Relaxed structures from a DFT study of Ru on Ga's site in GaP (F-43m)

They can include metastable forms and reference structures, such as a clean host or a free molecule. Learned potentials proposed many of the starting structures, and made any amorphous part.

A periodic cell (Ga26P27Ru, charge +1), relaxed in HSE06:
54
Lattice="-8.178 0 8.178 0 8.178 8.178 -8.178 8.178 0" pbc="T T T"
Ga -2.712 2.721 0.035
Ga -5.438 5.448 0.028
Ga -2.731 0.043 2.73
Ga -5.452 2.738 2.727
Ga -0.033 2.723 2.715
Ga -8.155 5.449 2.738
Ga -2.731 5.461 2.732
Ga -5.455 8.178 2.722
P -4.089 4.093 4.089
P -6.813 6.824 4.088
P -9.538 9.542 4.101
Ga -5.448 0.044 5.448
Ga -2.726 2.739 5.45
Ga -5.448 5.461 5.444
Ga -0.028 5.451 5.441
Ga -8.148 2.719 5.468
Ga -10.897 5.454 5.457
Ga -8.175 8.18 5.459
Ga -2.718 8.177 5.461
Ga -5.455 10.901 5.455
P -6.814 4.106 6.813
P -9.541 6.817 6.814
P -4.093 6.825 6.812
P -12.251 9.543 6.817
P -6.815 9.544 6.816
P -9.536 12.265 6.818
Ga -5.462 2.723 8.14
Ga -2.737 5.451 8.146
Ga -8.178 5.464 8.178
Ga -10.896 8.179 8.181
Ga -5.46 8.18 8.177
Ga -8.178 10.902 8.179
Ru -8.172 16.293 8.183
P -9.542 4.105 9.544
P -12.264 6.824 9.545
P -6.813 6.816 9.543
P -15.065 9.48 9.466
P -9.54 9.544 9.542
P -4.101 9.544 9.539
P -12.275 12.256 9.539
P -6.818 12.268 9.54
P -9.508 15.03 9.505
Ga -5.457 5.455 10.899
Ga -8.179 8.18 10.896
Ga -10.9 10.902 10.901
P -9.543 6.825 12.266
P -6.818 9.544 12.256
P -12.264 9.551 12.269
P -14.994 12.257 12.26
P -9.539 12.254 12.278
P -12.266 14.996 12.269
P -12.255 12.255 14.994
P -15.024 15.029 15.029
P -9.463 9.473 15.075

A periodic cell (Ga26P27Ru, net moment 1 μB), relaxed in HSE06:
54
Lattice="-8.178 0 8.178 0 8.178 8.178 -8.178 8.178 0" pbc="T T T"
Ga -2.704 0.019 2.705
Ga -8.174 5.48 2.717
Ga -8.169 10.875 2.719
Ga -5.42 8.167 2.759
P -4.089 4.085 4.089
P -6.804 6.808 4.101
P -9.539 9.54 4.1
Ga -2.754 8.172 5.422
Ga -5.473 0.019 5.474
Ga -2.721 2.736 5.457
Ga -5.46 5.433 5.465
Ga -8.173 8.174 5.456
P -6.824 4.059 6.822
P -9.539 6.809 6.817
P -4.096 6.812 6.808
P -12.256 9.54 6.817
P -6.815 9.546 6.817
P -9.536 12.281 6.818
Ru -8.181 0.075 8.176
Ga -8.178 5.44 8.177
Ga -13.641 5.481 8.184
Ga -2.709 5.485 8.173
Ga -10.901 8.173 8.183
Ga -5.455 8.175 8.175
Ga -13.64 10.873 8.184
Ga -8.176 10.915 8.18
Ga -2.72 10.88 8.164
P -9.532 4.059 9.533
P -6.816 6.808 9.539
P -9.54 9.545 9.541
P -4.095 9.541 9.538
P -12.266 12.271 9.533
P -6.815 12.281 9.542
P -9.452 15.067 9.468
P -12.255 6.808 9.553
P -14.984 9.435 9.554
Ga -10.89 5.432 10.896
Ga -8.18 8.175 10.9
Ga -10.902 10.913 10.903
Ga -5.456 10.91 10.9
Ga -13.627 13.632 10.906
P -9.547 6.812 12.259
P -6.818 9.542 12.261
P -12.267 9.56 12.267
P -14.999 12.272 12.269
P -9.537 12.275 12.263
P -12.266 15.013 12.268
Ga -8.181 5.485 13.645
Ga -13.631 10.913 13.632
Ga -8.194 10.881 13.632
Ga -10.907 13.632 13.628
P -9.557 9.461 14.971
P -12.27 12.274 14.999
P -15.068 15.068 15.081

A periodic cell (Ga26P27Ru, charge -1), relaxed in HSE06:
54
Lattice="-8.178 0 8.178 0 8.178 8.178 -8.178 8.178 0" pbc="T T T"
Ga -2.682 0.001 2.684
Ga -2.7 5.397 2.705
Ga -8.194 5.524 2.684
Ga -8.124 10.846 2.727
Ga -5.381 8.151 2.799
P -4.086 4.069 4.092
P -6.796 6.793 4.113
P -9.533 9.534 4.101
Ga -2.791 8.154 5.384
Ga -5.495 0.001 5.495
Ga -5.472 5.398 5.479
Ga -8.168 8.166 5.458
Ga -10.892 10.903 5.464
P -6.831 4.011 6.831
P -9.533 6.797 6.824
P -4.106 6.796 6.801
P -12.257 9.534 6.823
P -6.816 9.547 6.819
P -9.539 12.289 6.816
Ru -8.183 0.242 8.173
Ga -8.177 5.409 8.178
Ga -13.676 5.524 8.165
Ga -2.675 5.525 8.193
Ga -10.899 8.167 8.187
Ga -5.455 8.168 8.171
Ga -13.635 10.843 8.232
Ga -8.175 10.928 8.18
P -9.396 15.14 9.41
P -9.523 4.011 9.526
P -6.821 6.798 9.534
P -9.537 9.547 9.54
P -4.094 9.536 9.534
P -12.253 12.289 9.529
P -6.813 12.291 9.546
P -12.243 6.793 9.56
P -14.926 9.377 9.617
Ga -8.185 8.168 10.9
Ga -10.902 10.922 10.902
Ga -5.46 10.903 10.894
Ga -13.622 13.631 10.91
P -9.554 6.795 12.247
P -9.537 12.297 12.247
P -6.821 9.537 12.259
P -12.265 9.572 12.268
P -15.001 12.291 12.282
P -12.268 15.021 12.267
Ga -13.631 10.923 13.632
Ga -8.235 10.86 13.619
Ga -10.912 13.633 13.622
Ga -8.161 5.524 13.677
P -9.622 9.422 14.902
P -12.286 12.297 15
P -15.126 15.14 15.135
Ga -10.909 10.858 16.298

A periodic cell (Ga26P27Ru, charge -2, net moment 1 μB), relaxed in HSE06:
54
Lattice="-8.178 0 8.178 0 8.178 8.178 -8.178 8.178 0" pbc="T T T"
P -4.082 4.072 4.089
P -6.8 6.792 4.085
P -9.522 9.534 4.076
Ga -8.163 8.165 5.439
Ga -5.458 5.429 5.47
Ga -10.897 10.88 5.453
P -6.815 4.042 6.823
P -9.534 6.805 6.815
P -4.071 6.795 6.809
P -12.278 9.533 6.825
P -6.802 9.538 6.809
P -9.54 12.26 6.806
Ru -8.189 0.185 8.161
Ga -8.171 5.424 8.175
Ga -10.913 8.166 8.184
Ga -5.431 8.167 8.168
Ga -13.646 10.865 8.245
Ga -8.17 10.91 8.177
Ga -10.835 13.672 8.21
P -9.367 15.08 9.392
P -9.524 4.043 9.531
P -12.268 6.793 9.547
P -6.808 6.806 9.537
P -9.539 9.537 9.544
P -4.064 9.532 9.527
P -12.248 12.285 9.533
P -6.8 12.261 9.549
P -14.964 9.446 9.576
Ga -10.82 16.32 10.831
Ga -10.883 5.427 10.885
Ga -13.61 8.189 10.921
Ga -8.179 8.167 10.913
Ga -16.285 10.87 10.887
Ga -10.91 10.914 10.915
Ga -5.444 10.879 10.899
Ga -13.609 13.628 10.914
Ga -8.203 13.667 10.852
P -9.538 6.791 12.268
P -12.26 9.538 12.264
P -6.818 9.535 12.278
P -14.987 12.286 12.276
P -9.534 12.288 12.251
P -12.26 15.033 12.265
Ga -10.913 8.185 13.605
Ga -13.609 10.914 13.616
Ga -8.233 10.881 13.634
Ga -10.912 13.627 13.614
Ga -16.315 13.668 13.681
Ga -13.7 16.319 13.701
P -9.584 9.487 14.93
P -12.275 12.29 14.994
P -15.145 15.079 15.148
Ga -10.885 10.878 16.289
Ga -13.682 13.671 16.321

A periodic cell (Ga26P27Ru, charge -3, net moment 2 μB), relaxed in HSE06:
54
Lattice="-8.178 0 8.178 0 8.178 8.178 -8.178 8.178 0" pbc="T T T"
P -4.087 4.08 4.092
P -6.814 6.795 4.08
P -9.541 9.536 4.083
Ga -8.173 8.168 5.44
Ga -5.468 5.441 5.475
Ga -10.891 10.898 5.472
P -6.817 4.034 6.817
P -9.541 6.792 6.815
P -4.073 6.797 6.822
P -12.28 9.531 6.817
P -6.812 9.551 6.811
P -9.538 12.302 6.813
Ru -8.194 0.204 8.165
Ga -8.176 5.408 8.179
Ga -10.914 8.169 8.184
Ga -5.441 8.171 8.173
Ga -8.176 10.938 8.18
Ga -13.659 10.842 8.251
Ga -10.832 13.699 8.255
P -9.412 15.128 9.427
P -9.535 4.035 9.541
P -12.279 6.797 9.539
P -6.812 6.796 9.544
P -4.075 9.529 9.544
P -9.542 9.55 9.546
P -12.262 12.278 9.52
P -6.814 12.305 9.545
P -14.976 9.441 9.56
Ga -8.253 13.7 10.843
Ga -10.885 5.44 10.884
Ga -13.626 8.204 10.91
Ga -8.182 8.171 10.917
Ga -16.283 10.839 10.879
Ga -10.921 10.928 10.924
Ga -5.463 10.9 10.886
Ga -13.616 13.603 10.92
Ga -10.848 16.293 10.857
P -9.536 6.793 12.279
P -12.266 9.537 12.268
P -6.808 9.534 12.275
P -15.014 12.275 12.274
P -9.522 12.277 12.261
P -12.268 15.005 12.265
Ga -10.909 8.2 13.621
Ga -8.244 10.846 13.646
Ga -13.609 10.928 13.614
Ga -10.92 13.603 13.613
Ga -16.277 13.702 13.698
Ga -13.682 16.292 13.682
P -9.578 9.476 14.951
P -12.271 12.278 15.015
P -15.111 15.13 15.12
Ga -10.882 10.849 16.29
Ga -13.695 13.699 16.282

A periodic cell (Ga26P27Ru, charge -1, net moment 2 μB), relaxed in HSE06:
54
Lattice="-8.178 0 8.178 0 8.178 8.178 -8.178 8.178 0" pbc="T T T"
P -4.089 4.088 4.089
P -6.813 6.813 4.075
P -9.533 9.543 4.071
Ga -8.176 8.178 5.439
Ga -10.913 10.884 5.446
Ga -5.452 5.464 5.454
Ga -8.172 13.632 5.472
P -6.811 4.088 6.812
P -9.542 6.819 6.814
P -4.071 6.815 6.814
P -12.289 9.54 6.824
P -6.808 9.539 6.81
P -9.55 12.247 6.806
Ru -8.173 0.022 8.182
Ga -8.178 5.449 8.178
Ga -10.918 8.178 8.181
Ga -5.437 8.178 8.176
Ga -13.651 10.902 8.21
Ga -8.178 10.902 8.178
Ga -10.878 13.636 8.184
Ga -5.477 13.634 8.169
P -9.543 4.088 9.545
P -12.286 6.815 9.542
P -6.813 6.818 9.542
P -15.012 9.517 9.532
P -9.546 9.539 9.547
P -4.065 9.542 9.533
P -12.264 12.278 9.54
P -9.442 14.998 9.45
P -6.806 12.249 9.55
Ga -10.904 5.465 10.9
Ga -13.645 8.213 10.893
Ga -8.179 8.178 10.917
Ga -16.326 10.906 10.889
Ga -10.913 10.911 10.914
Ga -5.445 10.884 10.908
Ga -13.62 13.637 10.912
Ga -8.186 13.632 10.884
Ga -10.847 16.337 10.85
P -9.542 6.814 12.28
P -12.264 9.538 12.269
P -6.822 9.543 12.287
P -14.991 12.279 12.269
P -9.541 12.277 12.267
P -12.265 15.028 12.268
Ga -10.886 8.213 13.645
Ga -13.619 10.911 13.621
Ga -8.21 10.903 13.649
Ga -10.912 13.635 13.623
Ga -13.686 16.336 13.683
P -9.517 9.514 15.008
P -12.267 12.276 14.996
P -15.091 14.996 15.084
Ga -10.88 10.9 16.323

A periodic cell (Ga26P27Ru, charge -3), relaxed in HSE06:
54
Lattice="-8.178 0 8.178 0 8.178 8.178 -8.178 8.178 0" pbc="T T T"
P -9.536 9.533 4.048
P -4.096 4.074 4.082
P -6.83 6.785 4.055
Ga -8.18 8.164 5.419
Ga -10.92 10.857 5.442
Ga -5.47 5.453 5.459
Ga -8.139 13.638 5.504
P -6.825 4.062 6.812
P -9.559 6.807 6.802
P -4.059 6.787 6.811
P -12.319 9.533 6.823
P -6.809 9.53 6.796
P -9.564 12.241 6.794
Ga -5.541 13.649 8.114
Ru -8.184 0.13 8.173
Ga -8.188 5.434 8.169
Ga -10.945 8.165 8.178
Ga -5.428 8.162 8.161
Ga -8.188 10.898 8.168
Ga -10.837 13.647 8.225
Ga -13.688 10.875 8.255
P -9.36 15.043 9.364
P -9.546 4.062 9.533
P -12.314 6.789 9.525
P -6.816 6.807 9.538
P -15.017 9.473 9.541
P -9.563 9.532 9.545
P -4.057 9.534 9.514
P -6.814 12.241 9.545
P -12.274 12.279 9.528
Ga -8.239 13.641 10.833
Ga -10.81 16.29 10.796
Ga -10.907 5.453 10.878
Ga -13.667 8.213 10.879
Ga -8.197 8.162 10.921
Ga -16.286 10.882 10.862
Ga -10.942 10.911 10.923
Ga -5.455 10.861 10.896
Ga -13.613 13.623 10.917
P -9.548 6.783 12.285
P -12.274 9.516 12.261
P -6.841 9.534 12.289
P -14.996 12.279 12.259
P -9.552 12.274 12.258
P -12.275 15.054 12.261
Ga -10.881 8.217 13.642
Ga -13.609 10.911 13.597
Ga -10.938 13.617 13.6
Ga -8.267 10.882 13.66
Ga -13.746 16.29 13.719
P -9.529 9.473 14.987
P -12.279 12.277 14.991
P -15.194 15.041 15.152
Ga -10.862 10.878 16.261

A periodic cell (Ga26P27Ru, charge -2, net moment 3 μB), relaxed in HSE06:
54
Lattice="-8.178 0 8.178 0 8.178 8.178 -8.178 8.178 0" pbc="T T T"
P -4.085 4.089 4.087
P -6.81 6.812 4.069
P -9.538 9.542 4.072
Ga -8.173 8.178 5.433
Ga -5.454 5.463 5.456
Ga -10.891 10.902 5.456
P -6.804 4.07 6.808
P -9.534 6.808 6.811
P -4.066 6.813 6.814
P -12.276 9.542 6.809
P -6.804 9.541 6.809
P -9.535 12.282 6.813
Ga -8.172 5.429 8.175
Ga -10.913 8.177 8.173
Ga -5.43 8.178 8.177
Ga -13.654 10.873 8.221
Ga -8.172 10.917 8.175
Ga -10.869 13.657 8.219
Ru -8.171 16.346 8.176
P -9.539 4.07 9.543
P -12.276 6.814 9.538
P -6.808 6.808 9.539
P -15.023 9.496 9.504
P -9.538 9.541 9.543
P -4.066 9.542 9.542
P -12.263 12.263 9.526
P -6.809 12.284 9.538
P -9.497 15.026 9.504
Ga -10.892 5.462 10.895
Ga -13.652 8.225 10.874
Ga -8.17 8.178 10.917
Ga -16.305 10.872 10.873
Ga -10.911 10.914 10.917
Ga -5.454 10.901 10.892
Ga -13.617 13.613 10.908
Ga -8.216 13.656 10.873
Ga -10.872 16.313 10.877
P -9.534 6.814 12.281
P -12.26 9.528 12.265
P -6.805 9.543 12.281
P -14.999 12.263 12.262
P -9.522 12.262 12.269
P -12.261 14.995 12.264
Ga -13.609 10.913 13.613
Ga -10.905 13.611 13.62
Ga -10.869 8.225 13.656
Ga -8.219 10.872 13.657
Ga -16.307 13.656 13.655
Ga -13.649 16.313 13.652
P -9.497 9.496 15.026
P -12.257 12.262 15.004
P -15.023 15.025 15.027
Ga -10.868 10.871 16.307
Ga -13.652 13.657 16.309

A periodic cell (Ga26P27Ru, charge +1), relaxed in DD-RSH-CAM:
54
Lattice="-8.178 0 8.178 0 8.178 8.178 -8.178 8.178 0" pbc="T T T"
Ga -2.713 2.722 0.034
Ga -5.436 5.447 0.029
Ga -2.735 0.041 2.733
Ga -5.452 2.739 2.729
Ga -0.031 2.726 2.715
Ga -8.153 5.447 2.74
Ga -2.732 5.46 2.733
Ga -5.453 8.174 2.724
P -4.088 4.093 4.09
P -6.815 6.826 4.093
P -9.538 9.544 4.098
Ga -5.443 0.041 5.444
Ga -2.727 2.738 5.449
Ga -0.027 5.449 5.439
Ga -5.447 5.46 5.443
Ga -8.149 2.722 5.466
Ga -10.893 5.454 5.463
Ga -8.178 8.181 5.459
Ga -2.721 8.174 5.458
Ga -5.456 10.899 5.458
P -6.814 4.107 6.812
P -9.538 6.819 6.817
P -4.096 6.826 6.812
P -12.255 9.544 6.817
P -6.817 9.542 6.817
P -9.537 12.265 6.817
Ga -5.461 2.726 8.142
Ga -2.74 5.449 8.146
Ga -8.178 5.463 8.178
Ga -10.895 8.181 8.178
Ga -5.46 8.181 8.178
Ga -8.178 10.901 8.178
Ru -8.172 16.295 8.184
P -9.542 4.107 9.543
P -12.26 6.825 9.542
P -6.817 6.82 9.54
P -15.065 9.477 9.466
P -9.538 9.543 9.539
P -4.101 9.545 9.54
P -12.273 12.257 9.546
P -6.818 12.265 9.539
P -9.506 15.032 9.504
Ga -5.462 5.456 10.894
Ga -8.178 8.181 10.897
Ga -10.898 10.899 10.9
P -9.542 6.826 12.263
P -6.817 9.545 12.258
P -12.265 9.556 12.269
P -14.987 12.258 12.26
P -9.545 12.257 12.277
P -12.266 14.982 12.267
P -12.256 12.255 14.99
P -15.027 15.033 15.031
P -9.462 9.47 15.074

A periodic cell (Ga26P27Ru, net moment 1 μB), relaxed in DD-RSH-CAM:
54
Lattice="-8.178 0 8.178 0 8.178 8.178 -8.178 8.178 0" pbc="T T T"
Ga -2.703 0.02 2.704
Ga -8.174 5.483 2.715
Ga -8.165 10.871 2.716
Ga -5.419 8.167 2.76
P -4.089 4.086 4.089
P -6.804 6.807 4.101
P -9.538 9.541 4.099
Ga -2.755 8.173 5.421
Ga -5.474 0.02 5.474
Ga -2.72 2.736 5.457
Ga -5.462 5.43 5.467
Ga -8.173 8.173 5.456
P -6.826 4.056 6.822
P -9.539 6.809 6.817
P -4.097 6.812 6.807
P -12.257 9.541 6.818
P -6.815 9.546 6.817
P -9.536 12.282 6.818
Ru -8.18 0.072 8.177
Ga -8.178 5.439 8.178
Ga -13.643 5.484 8.184
Ga -2.706 5.488 8.173
Ga -10.901 8.173 8.183
Ga -5.454 8.175 8.175
Ga -13.644 10.869 8.188
Ga -8.176 10.914 8.18
Ga -2.717 10.876 8.158
P -9.531 4.056 9.532
P -6.816 6.808 9.539
P -9.539 9.545 9.541
P -4.094 9.543 9.537
P -12.265 12.272 9.53
P -6.815 12.282 9.542
P -9.45 15.074 9.466
P -12.255 6.808 9.553
P -14.986 9.427 9.552
Ga -10.889 5.43 10.894
Ga -8.18 8.175 10.901
Ga -10.901 10.914 10.902
Ga -5.456 10.91 10.9
Ga -13.627 13.631 10.906
P -9.547 6.812 12.258
P -6.819 9.544 12.262
P -12.267 9.564 12.267
P -15.001 12.274 12.27
P -9.536 12.277 12.262
P -12.266 15.014 12.268
Ga -8.181 5.488 13.647
Ga -13.632 10.914 13.633
Ga -8.199 10.878 13.635
Ga -10.907 13.631 13.628
P -9.555 9.453 14.974
P -12.272 12.276 15.001
P -15.07 15.074 15.083

A periodic cell (Ga26P27Ru, charge -1), relaxed in DD-RSH-CAM:
54
Lattice="-8.178 0 8.178 0 8.178 8.178 -8.178 8.178 0" pbc="T T T"
Ga -2.697 5.391 2.702
Ga -8.194 5.528 2.681
Ga -10.858 8.177 2.682
Ga -8.12 10.842 2.727
Ga -5.377 8.148 2.803
P -4.087 4.069 4.092
P -6.796 6.791 4.116
P -9.533 9.534 4.101
Ga -2.795 8.151 5.38
Ga -5.497 0.001 5.497
Ga -5.475 5.392 5.482
Ga -8.168 8.166 5.458
Ga -10.892 10.903 5.464
P -6.833 4.005 6.833
P -9.532 6.797 6.825
P -4.109 6.794 6.801
P -12.257 9.535 6.823
P -6.816 9.548 6.819
P -9.539 12.291 6.815
Ru -8.183 0.251 8.173
Ga -8.177 5.406 8.178
Ga -13.678 5.528 8.165
Ga -2.673 5.529 8.193
Ga -10.899 8.167 8.188
Ga -5.455 8.168 8.171
Ga -13.636 10.839 8.236
Ga -8.175 10.929 8.18
P -9.392 15.148 9.404
P -9.521 4.005 9.524
P -6.822 6.798 9.534
P -9.537 9.548 9.539
P -4.095 9.537 9.534
P -12.252 12.292 9.527
P -6.813 12.292 9.546
P -12.24 6.792 9.561
P -14.925 9.37 9.618
Ga -8.184 8.168 10.9
Ga -10.901 10.924 10.9
Ga -5.46 10.903 10.894
Ga -13.622 13.631 10.91
P -9.555 6.794 12.245
P -9.535 12.3 12.245
P -6.821 9.538 12.259
P -12.265 9.578 12.268
P -15.003 12.294 12.284
P -12.268 15.023 12.267
Ga -13.632 10.925 13.634
Ga -8.239 10.856 13.619
Ga -10.913 13.634 13.622
Ga -8.161 5.528 13.68
P -9.623 9.414 14.902
P -12.288 12.3 15.002
P -15.132 15.148 15.14
Ga -10.909 10.854 16.294

A periodic cell (Ga26P27Ru, charge -2, net moment 1 μB), relaxed in DD-RSH-CAM:
54
Lattice="-8.178 0 8.178 0 8.178 8.178 -8.178 8.178 0" pbc="T T T"
P -4.082 4.073 4.089
P -6.8 6.792 4.085
P -9.522 9.535 4.075
Ga -8.163 8.165 5.439
Ga -5.458 5.427 5.471
Ga -10.898 10.878 5.452
P -6.814 4.041 6.824
P -9.534 6.806 6.815
P -4.072 6.794 6.81
P -12.279 9.534 6.825
P -6.802 9.539 6.809
P -9.541 12.259 6.805
Ru -8.191 0.186 8.158
Ga -8.171 5.424 8.175
Ga -10.913 8.166 8.184
Ga -5.431 8.167 8.168
Ga -13.647 10.864 8.247
Ga -8.17 10.91 8.177
Ga -10.833 13.673 8.211
P -9.363 15.082 9.389
P -9.523 4.042 9.531
P -12.268 6.793 9.547
P -6.809 6.807 9.537
P -9.54 9.538 9.544
P -4.062 9.533 9.527
P -12.248 12.287 9.532
P -6.8 12.26 9.549
P -14.968 9.442 9.572
Ga -10.818 16.318 10.828
Ga -10.882 5.426 10.884
Ga -13.611 8.189 10.92
Ga -8.179 8.167 10.913
Ga -16.282 10.869 10.886
Ga -10.909 10.914 10.915
Ga -5.443 10.877 10.9
Ga -13.608 13.629 10.914
Ga -8.203 13.668 10.851
P -9.538 6.79 12.268
P -12.26 9.538 12.264
P -6.818 9.535 12.279
P -14.987 12.287 12.276
P -9.534 12.29 12.25
P -12.26 15.036 12.265
Ga -10.913 8.183 13.605
Ga -13.609 10.914 13.616
Ga -8.234 10.881 13.635
Ga -10.912 13.628 13.614
Ga -16.315 13.669 13.683
Ga -13.702 16.317 13.703
P -9.582 9.486 14.931
P -12.276 12.292 14.995
P -15.148 15.081 15.152
Ga -10.884 10.878 16.287
Ga -13.683 13.672 16.321

A periodic cell (Ga26P27Ru, charge -3, net moment 2 μB), relaxed in DD-RSH-CAM:
54
Lattice="-8.178 0 8.178 0 8.178 8.178 -8.178 8.178 0" pbc="T T T"
P -4.087 4.084 4.09
P -6.811 6.798 4.081
P -9.546 9.533 4.082
Ga -8.172 8.17 5.439
Ga -5.471 5.436 5.475
Ga -10.89 10.903 5.467
P -6.817 4.03 6.822
P -9.537 6.801 6.819
P -4.077 6.797 6.817
P -12.276 9.535 6.811
P -6.812 9.544 6.816
P -9.54 12.301 6.817
Ru -8.196 0.206 8.162
Ga -8.178 5.408 8.178
Ga -10.918 8.17 8.183
Ga -5.436 8.171 8.175
Ga -8.176 10.934 8.18
Ga -13.652 10.842 8.252
Ga -10.837 13.7 8.255
P -9.412 15.126 9.429
P -9.533 4.03 9.539
P -12.276 6.798 9.545
P -6.818 6.801 9.537
P -9.541 9.545 9.543
P -4.076 9.534 9.548
P -12.259 12.278 9.527
P -6.813 12.303 9.543
P -14.981 9.448 9.559
Ga -8.249 13.697 10.846
Ga -10.881 5.436 10.884
Ga -13.627 8.207 10.908
Ga -8.181 8.171 10.918
Ga -16.283 10.842 10.887
Ga -10.918 10.919 10.921
Ga -5.464 10.902 10.89
Ga -13.62 13.61 10.913
Ga -10.853 16.288 10.857
P -9.538 6.797 12.277
P -12.266 9.536 12.268
P -6.807 9.533 12.277
P -15.004 12.278 12.274
P -9.528 12.279 12.259
P -12.267 14.996 12.268
Ga -10.909 8.2 13.623
Ga -13.612 10.919 13.616
Ga -8.243 10.852 13.642
Ga -10.914 13.606 13.621
Ga -16.28 13.698 13.694
Ga -13.678 16.289 13.68
P -9.576 9.484 14.95
P -12.276 12.279 15.009
P -15.112 15.127 15.117
Ga -10.886 10.851 16.288
Ga -13.692 13.7 16.283

A periodic cell (Ga26P27Ru, charge -1, net moment 2 μB), relaxed in DD-RSH-CAM:
54
Lattice="-8.178 0 8.178 0 8.178 8.178 -8.178 8.178 0" pbc="T T T"
P -4.089 4.088 4.089
P -6.812 6.814 4.074
P -9.532 9.544 4.07
Ga -8.175 8.178 5.438
Ga -10.914 10.882 5.446
Ga -5.453 5.464 5.455
Ga -8.174 13.632 5.471
P -6.811 4.087 6.812
P -9.542 6.819 6.815
P -4.071 6.817 6.813
P -12.291 9.542 6.825
P -6.808 9.539 6.81
P -9.551 12.246 6.805
Ru -8.172 0.012 8.182
Ga -8.178 5.447 8.178
Ga -10.919 8.177 8.181
Ga -5.437 8.178 8.176
Ga -13.653 10.902 8.213
Ga -8.178 10.902 8.178
Ga -10.878 13.636 8.183
Ga -5.477 13.634 8.17
P -9.544 4.087 9.545
P -12.287 6.816 9.544
P -6.813 6.818 9.542
P -15.016 9.517 9.528
P -9.546 9.539 9.547
P -4.064 9.543 9.531
P -12.263 12.279 9.539
P -9.443 14.995 9.452
P -6.805 12.248 9.551
Ga -10.846 16.337 10.849
Ga -10.904 5.464 10.9
Ga -13.647 8.216 10.891
Ga -8.179 8.178 10.918
Ga -16.323 10.906 10.887
Ga -10.913 10.911 10.915
Ga -5.444 10.882 10.909
Ga -13.62 13.638 10.912
Ga -8.185 13.631 10.885
P -9.544 6.815 12.281
P -12.264 9.537 12.269
P -6.823 9.545 12.288
P -14.991 12.28 12.27
P -9.541 12.279 12.266
P -12.265 15.031 12.268
Ga -10.883 8.217 13.647
Ga -13.619 10.911 13.621
Ga -10.913 13.635 13.623
Ga -8.213 10.903 13.65
Ga -13.688 16.337 13.685
P -9.513 9.513 15.012
P -12.268 12.277 14.996
P -15.09 14.994 15.082
Ga -10.878 10.9 16.319

A periodic cell (Ga26P27Ru, charge -3), relaxed in DD-RSH-CAM:
54
Lattice="-8.178 0 8.178 0 8.178 8.178 -8.178 8.178 0" pbc="T T T"
P -4.099 4.073 4.08
P -6.824 6.783 4.058
P -9.535 9.538 4.051
Ga -8.179 8.163 5.416
Ga -10.923 10.861 5.442
Ga -5.471 5.444 5.461
Ga -8.141 13.637 5.501
P -6.83 4.059 6.815
P -9.555 6.814 6.805
P -4.064 6.789 6.807
P -12.318 9.534 6.823
P -6.812 9.526 6.796
P -9.559 12.238 6.795
Ga -5.537 13.647 8.116
Ru -8.183 0.133 8.174
Ga -8.187 5.438 8.17
Ga -10.948 8.163 8.178
Ga -5.427 8.165 8.16
Ga -8.187 10.893 8.17
Ga -10.839 13.645 8.219
Ga -13.685 10.879 8.257
P -9.359 15.042 9.362
P -9.542 4.059 9.527
P -12.313 6.788 9.532
P -6.818 6.816 9.535
P -15.017 9.472 9.539
P -9.564 9.526 9.542
P -4.058 9.534 9.518
P -6.817 12.244 9.542
P -12.27 12.282 9.536
Ga -8.237 13.639 10.837
Ga -10.808 16.292 10.799
Ga -10.905 5.445 10.877
Ga -13.666 8.213 10.882
Ga -8.196 8.165 10.922
Ga -16.284 10.886 10.864
Ga -10.938 10.904 10.921
Ga -5.457 10.864 10.893
Ga -13.619 13.627 10.912
P -9.551 6.784 12.28
P -12.273 9.515 12.261
P -6.838 9.537 12.288
P -14.99 12.281 12.263
P -9.559 12.277 12.257
P -12.275 15.047 12.259
Ga -10.883 8.216 13.64
Ga -13.612 10.904 13.6
Ga -10.934 13.622 13.605
Ga -8.271 10.882 13.658
Ga -13.745 16.291 13.717
P -9.527 9.469 14.99
P -12.281 12.279 14.985
P -15.195 15.042 15.154
Ga -10.865 10.878 16.259

A periodic cell (Ga26P27Ru, charge -2, net moment 3 μB), relaxed in DD-RSH-CAM:
54
Lattice="-8.178 0 8.178 0 8.178 8.178 -8.178 8.178 0" pbc="T T T"
P -4.085 4.09 4.087
P -6.809 6.812 4.068
P -9.538 9.544 4.071
Ga -8.172 8.177 5.432
Ga -5.454 5.464 5.456
Ga -10.891 10.902 5.456
P -6.804 4.07 6.807
P -9.534 6.808 6.811
P -4.065 6.813 6.813
P -12.277 9.544 6.809
P -6.805 9.541 6.809
P -9.535 12.284 6.812
Ga -8.172 5.427 8.175
Ga -10.914 8.177 8.173
Ga -5.429 8.178 8.177
Ga -13.654 10.872 8.222
Ga -8.172 10.918 8.175
Ga -10.869 13.657 8.22
Ru -8.171 16.345 8.176
P -9.54 4.069 9.544
P -12.278 6.814 9.539
P -6.808 6.809 9.538
P -15.021 9.498 9.506
P -9.538 9.541 9.543
P -4.065 9.543 9.543
P -12.263 12.263 9.525
P -6.809 12.285 9.539
P -9.5 15.024 9.508
Ga -10.892 5.463 10.894
Ga -13.651 8.226 10.874
Ga -8.17 8.178 10.918
Ga -16.304 10.872 10.873
Ga -10.911 10.913 10.917
Ga -5.454 10.901 10.892
Ga -13.617 13.613 10.908
Ga -8.218 13.656 10.874
Ga -10.873 16.312 10.878
P -9.535 6.813 12.282
P -12.26 9.527 12.265
P -6.804 9.544 12.281
P -14.999 12.263 12.262
P -9.521 12.262 12.269
P -12.261 14.995 12.264
Ga -13.609 10.913 13.613
Ga -10.905 13.611 13.62
Ga -10.87 8.226 13.656
Ga -8.22 10.871 13.658
Ga -16.306 13.656 13.654
Ga -13.649 16.312 13.651
P -9.499 9.498 15.024
P -12.257 12.262 15.005
P -15.02 15.023 15.023
Ga -10.867 10.871 16.306
Ga -13.651 13.656 16.308
